Magnetic moments of Ba3LuCrO6 (R-3c)

The starting structure is that of Sr3ErRhO6 (R-3c), with Rh replaced by Cr, Sr replaced by Ba, and Er replaced by Lu. With the Lu_3 pseudopotential, Lu's bonds to O and F come out up to about 1% shorter than in all-electron runs with the same functional, and volumes up to 4% smaller.

Method
VASP relaxed the atoms and the lattice in PBE+U, with PBE PAW potentials (O, Cr_pv, Ba_sv_GW, Lu_3), a 520 eV cutoff, Gaussian smearing of 0.05 eV, U = 3.7 eV on Cr d and 3×3×3 k-points along the computed cell's own vectors. r2SCAN was run once at that geometry, with no U, from the same starting spins. Its potential for Cr has the 3p shell in the core. The spins are collinear and spin–orbit coupling is left out, so no moment has an orbital part. An atom's moment is the part within a sphere round it, so the atoms' moments needn't add up to the cell's. In a test, such moments on V to Ni lay typically 0.2 to 0.4 μB from measured ordered moments. In a test, a search of spin orders like the one below ended with antiparallel spins for three in four known antiferromagnets, and with parallel ones for seven in eight ferromagnets.

Computing times, on virtual CPUs of a shared Intel Xeon server
Method | k-points | Work | Runs | Total CPU time
PBE+U (VASP) | 3×3×3 | 1 cell of 22 atoms, relaxed | 4 | 54 min
r2SCAN (VASP) | 3×3×3 | 1 cell of 22 atoms, fixed geometry | 1 | 24 min
A total includes any relaxation, mostly from another method's geometry, and further runs for band edges, spin states, other properties or references, whose cells and meshes can differ.

The PBE+U formation energy is against the pure elements, each relaxed by the same method but with no U on Cr. It includes the fitted corrections of Wang et al. (2021) that the Materials Project uses: −0.687 eV for each O and −1.999 eV for each Cr. In a test on known compounds, such values lay typically 0.05 eV per atom from measured enthalpies, and over 0.18 in one case of ten. It doesn't show whether the crystal is stable against other compounds.

Structure
The crystal is trigonal (R-3c). Its 22-atom cell in extended XYZ format, in Å:
22
Lattice="5.1791 2.9901 3.8188 -5.1791 2.9901 3.8188 0 -5.9803 3.8188" pbc="T T T"
O 1.605 0.159 7.036
O -0.94 1.31 7.036
O -0.665 -1.469 7.036
O -3.574 -3.149 6.33
O 4.514 -1.521 6.33
O -0.94 4.67 6.33
O -1.605 -0.159 4.421
O 0.94 -1.31 4.421
O 0.665 1.469 4.421
O 3.574 3.149 5.126
O 0.94 -4.67 5.126
O -4.514 1.521 5.126
Cr 0 0 5.728
Cr 0 0 0
Ba 1.881 -2.722 6.683
Ba -3.298 -0.268 6.683
Ba 1.416 2.99 6.683
Ba -1.881 2.722 4.773
Ba -1.416 -2.99 4.773
Ba 3.298 0.268 4.773
Lu 0 0 8.592
Lu 0 0 2.864

Spin moments in μB, in the same order of atoms:
PBE+U: −0.02 −0.02 −0.02 0.02 0.02 0.02 −0.02 −0.02 −0.02 0.02 0.02 0.02 2.92 −2.92 0.00 0.00 0.00 0.00 0.00 0.00 0.00 0.00
r2SCAN: 0.00 0.00 0.00 0.00 0.00 0.00 0.00 0.00 0.00 0.00 0.00 0.00 2.84 −2.84 0.00 0.00 0.00 0.00 0.00 0.00 0.00 0.00

Results
Net spin moment of the 22-atom cell: PBE+U gives 0.00 μB, r2SCAN gives 0.00 μB
Formation energy: PBE+U gives −3.150 eV/atom
Volume: PBE+U gives 16.13 Å³ per atom

In PBE+U the state given has antiparallel spins that cancel, and a gap at the computed k-points. Its spins started with sizes of 4 μB on Cr. The crystal was first relaxed from a start with parallel spins, and one other pattern of signs was then tried at that geometry. That lay 3 meV per atom of Cr below the first state, so it was relaxed in its turn and is the one given. The first had parallel spins, with a net moment of 6.00 μB for this cell. So small a difference leaves the true order open. The relaxation kept the symmetry of the atoms and their starting spins. Any distortions of under 0.02 Å were then averaged out.